Trigonal Mg4Sn3SiP8 from first principles

This crystal was derived from MgGeN2 (P3m1; itself made from AlN by substitution) by replacing Ge by Si, then replacing 75% of the Si by Sn in an ordered pattern, then replacing N by P.

PBE: plane-wave DFT, gave the structure
HSE06: hybrid DFT, at the PBE geometry
PET-OMat-S: machine-learned potential, relaxed for itself

Computing times, on virtual CPUs of a shared Intel Xeon (Granite Rapids) server
Method | k-points | One run
PBE | 5×4×4 | 3.2 min on 1 CPU
HSE06 | 3×3×3 | 2.5 min on 6 CPUs
PET-OMat-S | n/a | under 1 s on 1 CPU
One run is the wall time to compute the 16-atom cell from scratch, at fixed geometry with those k-points, plus any analysis of its bands, orbitals and charges, which differs between methods.

The formation energy's elemental references include orthorhombic P.

Property | PBE | HSE06 | PET-OMat-S
Band gap (eV) | 0.00 | 0.18 | n/a
Formation energy (eV/atom) | −0.261 | n/a | −0.256
Volume per atom (Å³) | 24.66 | n/a | 24.67
Bulk modulus (GPa) | 53 | n/a | 51
Shear modulus (GPa) | 22 | n/a | 23
Highest TO phonon at Γ (cm⁻¹) | 499 | n/a | 488

It has no band gap in PBE.

At 0 K, PBE finds no imaginary vibration at the zone centre.

data_Mg4Sn3SiP8
_symmetry_space_group_name_H-M 'P3m1'
_symmetry_Int_Tables_number 156
_cell_length_a 8.204
_cell_length_b 8.204
_cell_length_c 6.768
_cell_angle_alpha 90
_cell_angle_beta 90
_cell_angle_gamma 120
loop_
_atom_site_label
_atom_site_fract_x
_atom_site_fract_y
_atom_site_fract_z
P1 0.3372 0.1686 0.1074
P2 0.3333 0.6667 0.158
P3 0.0263 0.5131 0.6253
P4 0 0 0.6324
Mg1 0.0108 0.5054 0.02
Mg2 0 0 0.0244
Sn1 0.3317 0.1659 0.4694
Si1 0.3333 0.6667 0.4788

Mg has 4 P at 2.46 to 2.67 Å; Si has 4 P at 2.17 to 2.40 Å; Sn has 4 P at 2.45 to 2.69 Å.